Relaxed structures: NaLiY2Se4

One point defect at a time was put into NaLiY2Se4: Li vacancy; Y interstitial. The perfect cell has 32 atoms. Its lattice was held, and the atoms relaxed.

A neutral Li vacancy in NaLiY2Se4 (C2/m), 32-atom cell, relaxed in PBEsol (GPAW):
{"group": "P-1", "cell": {"a": 9.069, "b": 9.082, "c": 10.715, "alpha": 89.88, "beta": 64.98, "gamma": 72.38}, "sites": [["Li", "1c", 0, 0.5, 0], ["Li", "2i", 0.4931, 0.7546, 0.2543], ["Na", "2i", 0.2472, 0.6272, 0.6247], ["Na", "2i", 0.2495, 0.1244, 0.1273], ["Se", "2i", 0.0642, 0.7833, 0.9146], ["Se", "2i", 0.0672, 0.2877, 0.4121], ["Se", "2i", 0.1862, 0.3376, 0.7227], ["Se", "2i", 0.1903, 0.8363, 0.2181], ["Se", "2i", 0.3131, 0.4112, 0.028], ["Se", "2i", 0.3174, 0.9104, 0.528], ["Se", "2i", 0.4323, 0.9671, 0.8369], ["Se", "2i", 0.4355, 0.4671, 0.3373], ["Y", "2i", 0.1214, 0.0583, 0.8071], ["Y", "2i", 0.1235, 0.5627, 0.3112], ["Y", "2i", 0.3748, 0.189, 0.4401], ["Y", "2i", 0.3767, 0.6897, 0.9397]]}

A neutral Y interstitial in NaLiY2Se4 (C2/m), 32-atom cell, relaxed in PBEsol (GPAW):
33
Lattice="-6.732 -6.0765 -0.0571 -5.4725 2.0255 -6.9588 7.9916 -2.0255 -6.8445" pbc="T T T"
Y -1.109 -2.292 -12.09
Se -2.947 -4.293 -11.224
Li -4.842 -2.532 -10.697
Y 1.983 -0.254 -10.318
Se -6.539 -4.238 -9.592
Se 0.081 -6.31 -9.539
Se 0.217 -2.344 -9.539
Li -4.321 -0.226 -9.209
Y -1.69 -4.279 -8.647
Y -1.451 -0.259 -8.602
Y 5.022 -2.242 -8.531
Se -10.204 -4.382 -7.906
Se -3.537 -6.287 -7.799
Se 3.253 -4.303 -7.76
Se -3.449 -2.194 -7.848
Na 1.352 -6.323 -6.962
Na -5.376 -4.219 -6.902
Na 1.358 -2.31 -6.804
Na -5.504 -0.309 -6.756
Se -0.589 -4.293 -6.023
Se -7.343 -2.315 -6.039
Se -0.526 -0.24 -5.953
Se 6.187 -2.266 -5.931
Y -2.375 -6.313 -5.196
Y -9.136 -4.326 -5.239
Y -2.374 -2.252 -5.188
Se -4.164 -4.263 -4.28
Se -4.198 -0.284 -4.257
Se 2.624 -2.283 -4.179
Li -6.104 -5.886 -3.687
Li -6.016 -2.382 -3.451
Se -1.199 -2.278 -2.614
Y -2.961 -4.323 -1.716
